Relaxed structures: Hg4SSe2Te

One point defect at a time was put into Hg4SSe2Te: Se-on-S antisite; Se vacancy; H interstitial. The perfect cell has 32 atoms. Its lattice was held, and the atoms relaxed.

Hg4SSe2Te (I-42m), relaxed in rev-vdW-DF2 (CP2K):
{"group": "I-42m", "cell": {"a": 6.294, "c": 12.542}, "sites": [["Hg", "8i", 0.2323, 0.2323, 0.6261], ["S", "2b", 0, 0, 0.5], ["Se", "4d", 0, 0.5, 0.25], ["Te", "2a", 0, 0, 0]]}

A neutral Se-on-S antisite in Hg4SSe2Te (I-42m), 32-atom cell, relaxed in r2SCAN (our DFT code):
{"group": "I-4m2", "cell": {"a": 8.797, "c": 24.805}, "sites": [["Hg", "8i", 0, 0.2331, 0.0626], ["Hg", "8i", 0, 0.2401, 0.5656], ["Hg", "8i", 0, 0.2643, 0.8115], ["Hg", "8i", 0, 0.2684, 0.3135], ["S", "2a", 0, 0, 0], ["S", "2c", 0, 0.5, 0.25], ["S", "2d", 0, 0.5, 0.75], ["Se", "2b", 0, 0, 0.5], ["Se", "16j", 0.2476, 0.2482, 0.1258], ["Te", "4e", 0, 0, 0.2518], ["Te", "4f", 0, 0.5, 0.0001]]}

A neutral Se-on-S antisite in Hg4SSe2Te (I-42m), 32-atom cell, relaxed in PBEsol (our DFT code):
{"group": "I-4m2", "cell": {"a": 8.723, "c": 24.572}, "sites": [["Hg", "8i", 0, 0.2328, 0.0627], ["Hg", "8i", 0, 0.2402, 0.5656], ["Hg", "8i", 0, 0.2647, 0.8116], ["Hg", "8i", 0, 0.2685, 0.3134], ["S", "2a", 0, 0, 0], ["S", "2c", 0, 0.5, 0.25], ["S", "2d", 0, 0.5, 0.75], ["Se", "2b", 0, 0, 0.5], ["Se", "16j", 0.2477, 0.2482, 0.1258], ["Te", "4e", 0, 0, 0.2518], ["Te", "4f", 0, 0.5, 0.0003]]}

A neutral Se-on-S antisite in Hg4SSe2Te (I-42m), 32-atom cell, relaxed in rev-vdW-DF2 (CP2K):
{"group": "I-4m2", "cell": {"a": 8.902, "c": 25.084}, "sites": [["Hg", "8i", 0, 0.232, 0.0627], ["Hg", "8i", 0, 0.2394, 0.5659], ["Hg", "8i", 0, 0.2651, 0.8115], ["Hg", "8i", 0, 0.2698, 0.3138], ["S", "2a", 0, 0, 0], ["S", "2c", 0, 0.5, 0.25], ["S", "2d", 0, 0.5, 0.75], ["Se", "2b", 0, 0, 0.5], ["Se", "16j", 0.2474, 0.2479, 0.1258], ["Te", "4e", 0, 0, 0.2521], ["Te", "4f", 0, 0.5, 0.0002]]}

A neutral Se vacancy in Hg4SSe2Te (I-42m), 32-atom cell, relaxed in r2SCAN (our DFT code):
31
Lattice="-6.2206 6.2206 0 6.2206 6.2206 0 -6.2206 0 -12.4024" pbc="T T T"
Te -6.549 6.067 -12.383
Te -0.087 6.283 -12.4
S -3.293 2.92 -12.308
Hg -7.781 3.52 -11.028
Hg -1.714 4.365 -11
Hg -4.934 7.505 -10.678
Hg -4.782 0.97 -10.145
Se -2.937 6.321 -9.399
Se -6.079 9.511 -9.377
Se -6.103 3.183 -9.205
Hg -3.926 11.618 -8.333
Hg -4.428 5.135 -7.645
Hg -1.423 7.892 -7.501
Hg -7.286 8.239 -7.511
Te -3.378 9.567 -6.451
S -0.036 6.175 -6.286
Te -3.301 2.993 -6.196
S -6.281 6.239 -6.249
Hg -1.576 4.72 -4.813
Hg -1.617 10.729 -4.673
Hg 1.075 7.466 -4.46
Hg -5.025 7.582 -4.49
Se -3.022 6.409 -3.212
Se -0.013 3.252 -3.12
Se 3.023 6.16 -3.11
Se 0.081 9.49 -3.068
Hg -1.705 1.717 -1.807
Hg -1.573 8.164 -1.491
Hg -4.313 4.964 -1.432
Hg 1.72 4.677 -1.276
S 2.882 9.173 -0.142

A neutral Se vacancy in Hg4SSe2Te (I-42m), 32-atom cell, relaxed in PBEsol (our DFT code):
31
Lattice="-6.1679 6.1679 0 6.1679 6.1679 0 -6.1679 0 -12.286" pbc="T T T"
Te -6.256 6.168 -12.22
Te -0.065 6.169 -12.227
S -3.276 2.841 -12.086
Hg -7.555 3.985 -11.061
Hg -1.719 4.369 -10.842
Hg -4.615 7.747 -10.559
Hg -4.493 1.204 -10.26
Se -2.97 6.197 -9.218
Se -6.072 9.456 -9.19
Se -6.153 3.074 -9.108
Hg -4.203 11.633 -8.322
Hg -4.646 4.847 -7.747
Hg -1.513 7.711 -7.432
Hg -7.202 8.073 -7.343
Te -3.333 9.533 -6.404
S 0.005 6.137 -6.206
Te -3.226 3.02 -6.088
S -6.156 6.162 -6.111
Hg -1.481 4.733 -4.71
Hg -1.558 10.786 -4.674
Hg -4.731 7.734 -4.619
Hg 1.281 7.449 -4.475
Se -0.066 3.123 -3.06
Se -3.103 6.227 -3.144
Se 3.01 6.047 -3.01
Se -0.077 9.261 -3.05
Hg -1.69 1.586 -1.611
Hg -4.58 4.649 -1.58
Hg -1.748 7.85 -1.501
Hg 1.59 4.433 -1.372
S 2.934 9.167 -0.07

A neutral H interstitial in Hg4SSe2Te (I-42m), 32-atom cell, relaxed in r2SCAN (our DFT code):
33
Lattice="-6.2206 6.2206 0 6.2206 6.2206 0 -6.2206 0 -12.4024" pbc="T T T"
S -3.194 3.024 -12.393
Te -6.168 0.054 -12.263
Hg -7.901 4.518 -10.986
Hg -1.696 4.503 -11.007
Hg -4.609 7.847 -10.765
Hg -4.546 1.692 -10.593
Se -3.086 6.175 -9.368
Se -6.223 3.247 -9.282
Se -9.2 6.219 -9.305
Se -6.266 9.359 -9.346
Hg -1.564 7.84 -7.95
Hg -4.589 10.892 -7.94
Hg -4.655 4.846 -7.71
Hg -7.612 7.76 -7.721
S -0.251 5.97 -6.5
Te -3.317 2.902 -6.178
S -6.134 6.308 -6.205
Te -3.204 9.236 -6.163
H 0.533 6.764 -5.748
Hg -1.437 10.98 -4.986
Hg -1.647 4.56 -4.697
Hg -4.831 7.625 -4.391
Hg 1.753 7.985 -3.735
Se -0.036 3.169 -3.07
Se -3.059 6.182 -3.09
Se 3.3 6.09 -3.041
Se -0.135 9.53 -3.021
Hg -1.555 1.654 -1.464
Hg 1.682 4.58 -1.52
Hg -4.549 4.678 -1.454
Hg -1.659 7.883 -1.533
Te 0.004 6.229 -0.02
S 3.05 9.268 -0.014

A neutral H interstitial in Hg4SSe2Te (I-42m), 32-atom cell, relaxed in PBEsol (our DFT code):
33
Lattice="-6.1679 6.1679 0 6.1679 6.1679 0 -6.1679 0 -12.286" pbc="T T T"
Te -6.168 6.168 -12.272
Te 0.019 6.187 -12.175
Hg -7.826 4.508 -10.781
Hg -1.68 4.486 -10.777
Hg -4.495 1.678 -10.655
Hg -4.522 7.818 -10.737
Se -3.118 6.126 -9.251
Se -6.166 3.133 -9.214
Se -9.205 6.171 -9.218
Se -6.21 9.218 -9.247
Hg -1.556 7.712 -7.844
Hg -4.621 10.782 -7.841
Hg -4.745 4.771 -7.669
Hg -7.567 7.585 -7.672
S -0.23 5.937 -6.402
Te -3.168 2.997 -6.175
S -6.118 6.217 -6.123
Te -3.111 9.224 -6.117
H 0.599 6.769 -5.701
Hg -1.415 10.917 -4.734
Hg -1.564 4.602 -4.55
Hg -4.728 7.612 -4.492
Hg 1.82 7.993 -3.941
Se -0.02 3.085 -3.044
Se -3.086 6.148 -3.049
Se 3.195 6.058 -2.977
Se -0.111 9.365 -2.972
Hg -1.581 1.626 -1.46
Hg 1.605 4.508 -1.496
Hg -4.537 4.588 -1.458
Hg -1.663 7.767 -1.498
S -3.113 9.221 0
S 3.07 9.237 -0.006

A neutral H interstitial in Hg4SSe2Te (I-42m), 32-atom cell, relaxed in rev-vdW-DF2 (CP2K):
33
Lattice="-6.2945 6.2945 0 6.2945 6.2945 0 -6.2945 0 -12.542" pbc="T T T"
S -9.589 9.263 -12.523
Te -6.185 0.147 -12.378
Hg -1.639 4.49 -11.395
Hg -7.954 4.486 -11.332
Hg -4.696 7.947 -10.653
Hg -4.608 1.768 -10.442
Se -3.009 6.211 -9.537
Se -9.205 6.27 -9.485
Se -6.328 3.435 -9.35
Se -6.356 9.604 -9.418
Hg -1.581 7.975 -8.069
Hg -4.528 11.088 -7.989
Hg -4.577 5.009 -7.75
Hg -7.68 7.878 -7.838
S -0.228 6.063 -6.598
Te -3.43 2.862 -6.264
S -6.153 6.455 -6.263
Te -3.291 9.275 -6.189
H 0.487 6.828 -5.725
Hg -1.391 11.053 -5.223
Hg -1.619 4.535 -4.894
Hg -4.985 7.705 -4.224
Hg 1.661 8.064 -3.703
Se 3.306 6.125 -3.186
Se -3.094 6.168 -3.178
Se -0.107 3.27 -3.023
Se -0.212 9.714 -3.03
Hg -1.747 7.927 -1.622
Hg -1.669 1.572 -1.533
Hg 1.759 4.669 -1.483
Hg -4.594 4.72 -1.431
Te 0.037 6.381 -0.007
S 3.009 9.277 -0.011
